Computed properties of Rh2CoBi (I4/mmm)

Rh2CoBi was modelled from Rh2CoSb (I4/mmm) by replacing Sb by Bi.

How was it computed?
The geometry is from PBEsol (VASP, 450 eV cutoff) under symmetry constraints. Values from the hybrid HSE06 (our DFT code) follow a separate relaxation.

Computing times, on virtual CPUs of a shared AMD EPYC server
Method | k-points | One run
PBEsol (VASP) | 12×12×12 | not given
r2SCAN (our DFT code) | 12×12×12 | 76 s on 2 CPUs
HSE06 (our DFT code) | 10×10×10 | 46 s on 12 CPUs
PBEsol+DMFT (w2dynamics) | 16×16×16 | not given
One run is the wall time to compute the 4-atom cell from scratch, at fixed geometry with those k-points, plus any analysis of its bands, orbitals and charges, which differs between methods. DMFT's k-points and times are for primitive cells, which can have fewer atoms, and one run covers its bands and all the iterations of its loop.

The anisotropy is the energy with the spins across an axis, as a mean over such directions, less that with them along it. Here that axis is the crystal's main axis of symmetry. It is the spin-orbit part alone, with no dipolar or shape energy, for a perfectly ordered crystal at 0 K, from the magnetic force theorem on a finer k-mesh than the one listed (in the first method, 22×22×22). In tests on 17 metals, PBEsol gave the measured sign for 16, but came within a factor of two for only 10. HSE06 tends to make a metal's bands too wide and its moments too large, so a GGA is often nearer to measurement. Bulk Rh2CoBi was computed with parallel spins. At its relaxed geometry under PBEsol, the lower of two antiparallel starts ends about 80 meV per magnetic atom higher, and no other order was tried.

Where are the atoms?
The crystal is tetragonal (I4/mmm). Its primitive cell in POSCAR format:
Rh2CoBi
1.0
-2.0104 2.0104 3.727
2.0104 -2.0104 3.727
2.0104 2.0104 -3.727
Co Rh Bi
1 2 1
Direct
0 0 0
0.75 0.25 0.5
0.25 0.75 0.5
0.5 0.5 0

What does the calculation predict?
Property | PBEsol | HSE06
Formation energy (eV/atom) | 0.118 | −0.321
Spin moment per atom (μB) | 0.52 | 0.67
Volume per atom (Å³) | 15.06 | 15.65
Magnetocrystalline anisotropy (positive for an easy axis), in meV/atom | 0.170 | n/a

It has no band gap in PBEsol, and the states at the Fermi level are mainly Co d and Rh d. It has none in HSE06 either. r2SCAN in our DFT code disagrees on the magnetocrystalline anisotropy (positive for an easy axis), giving 0.057 meV/atom. Local-orbital PBEsol in the program CP2K disagrees on the formation energy, giving 0.307 eV/atom. Dynamical mean-field theory (PBEsol+DMFT in w2dynamics; U = 7.3 eV and J = 0.88 eV on Co d; U = 4.5 eV and J = 0.67 eV on Rh d) describes the paramagnet at 600 K. Such results depend on U and J. The paramagnet is a bad metal, in which d electrons of Co scatter too strongly to form quasiparticles, so it has no mass enhancement. It has unscreened d moments of up to 1.6 μB.

What is known of its stability?
At 0 K, PBEsol finds no imaginary vibration at the zone centre, though the machine-learned potential SevenNet-l3i5 finds a vibration that is very soft or unstable. In PBEsol it is unstable against its elements.